Relaxed structures: CoIn3

Biaxial strain was applied to CoIn3 in the (100) plane. Positive strain is tensile. The atoms and the rest of the lattice relaxed, so that the only stress is the imposed one.

CoIn3 (P42/mnm), -1.6% biaxial strain in the (100) plane, relaxed in r2SCAN (VASP):
{"group": "Pnnm", "cell": {"a": 6.704, "b": 6.891, "c": 6.965}, "sites": [["Co", "4g", 0.151, 0.1526, 0], ["In", "2c", 0, 0.5, 0], ["In", "2d", 0, 0.5, 0.5], ["In", "8h", 0.1522, 0.8455, 0.244]]}

CoIn3 (P42/mnm), -1.6% biaxial strain in the (100) plane, relaxed in PBEsol (VASP):
{"group": "Pnnm", "cell": {"a": 6.658, "b": 6.845, "c": 6.897}, "sites": [["Co", "4g", 0.1487, 0.1501, 0], ["In", "2c", 0, 0.5, 0], ["In", "2d", 0, 0.5, 0.5], ["In", "8h", 0.1527, 0.8452, 0.2457]]}

CoIn3 (P42/mnm), -0.8% biaxial strain in the (100) plane, relaxed in r2SCAN (VASP):
{"group": "Pnnm", "cell": {"a": 6.758, "b": 6.852, "c": 7.022}, "sites": [["Co", "4g", 0.1517, 0.1526, 0], ["In", "2c", 0, 0.5, 0], ["In", "2d", 0, 0.5, 0.5], ["In", "8h", 0.1531, 0.8457, 0.2431]]}

CoIn3 (P42/mnm), -0.8% biaxial strain in the (100) plane, relaxed in PBEsol (VASP):
{"group": "Pnnm", "cell": {"a": 6.713, "b": 6.805, "c": 6.953}, "sites": [["Co", "4g", 0.1494, 0.1501, 0], ["In", "2c", 0, 0.5, 0], ["In", "2d", 0, 0.5, 0.5], ["In", "8h", 0.1536, 0.8454, 0.2449]]}

CoIn3 (P42/mnm), +0.8% biaxial strain in the (100) plane, relaxed in r2SCAN (VASP):
{"group": "Pnnm", "cell": {"a": 6.774, "b": 6.867, "c": 7.135}, "sites": [["Co", "4g", 0.1526, 0.1537, 0], ["In", "2c", 0, 0.5, 0], ["In", "2d", 0, 0.5, 0.5], ["In", "8h", 0.1536, 0.8452, 0.2416]]}

CoIn3 (P42/mnm), +0.8% biaxial strain in the (100) plane, relaxed in PBEsol (VASP):
{"group": "Pnnm", "cell": {"a": 6.729, "b": 6.821, "c": 7.066}, "sites": [["Co", "4g", 0.15, 0.151, 0], ["In", "2c", 0, 0.5, 0], ["In", "2d", 0, 0.5, 0.5], ["In", "8h", 0.1541, 0.8448, 0.2434]]}

CoIn3 (P42/mnm), +1.6% biaxial strain in the (100) plane, relaxed in r2SCAN (VASP):
{"group": "Pnnm", "cell": {"a": 6.736, "b": 6.922, "c": 7.192}, "sites": [["Co", "4g", 0.1525, 0.1548, 0], ["In", "2c", 0, 0.5, 0], ["In", "2d", 0, 0.5, 0.5], ["In", "8h", 0.1532, 0.8443, 0.241]]}

CoIn3 (P42/mnm), +1.6% biaxial strain in the (100) plane, relaxed in PBEsol (VASP):
{"group": "Pnnm", "cell": {"a": 6.69, "b": 6.875, "c": 7.122}, "sites": [["Co", "4g", 0.1498, 0.1519, 0], ["In", "2c", 0, 0.5, 0], ["In", "2d", 0, 0.5, 0.5], ["In", "8h", 0.1538, 0.8439, 0.2428]]}

CoIn3 (P42/mnm), +1.6% biaxial strain in the (100) plane, other dimensions held, relaxed in r2SCAN (VASP):
{"group": "Pnnm", "cell": {"a": 6.813, "b": 6.922, "c": 7.192}, "sites": [["Co", "4g", 0.1536, 0.155, 0], ["In", "2c", 0, 0.5, 0], ["In", "2d", 0, 0.5, 0.5], ["In", "8h", 0.1533, 0.8452, 0.2406]]}

CoIn3 (P42/mnm), +1.6% biaxial strain in the (100) plane, other dimensions held, relaxed in PBEsol (VASP):
{"group": "Pnnm", "cell": {"a": 6.767, "b": 6.875, "c": 7.122}, "sites": [["Co", "4g", 0.1508, 0.1521, 0], ["In", "2c", 0, 0.5, 0], ["In", "2d", 0, 0.5, 0.5], ["In", "8h", 0.1539, 0.8447, 0.2425]]}
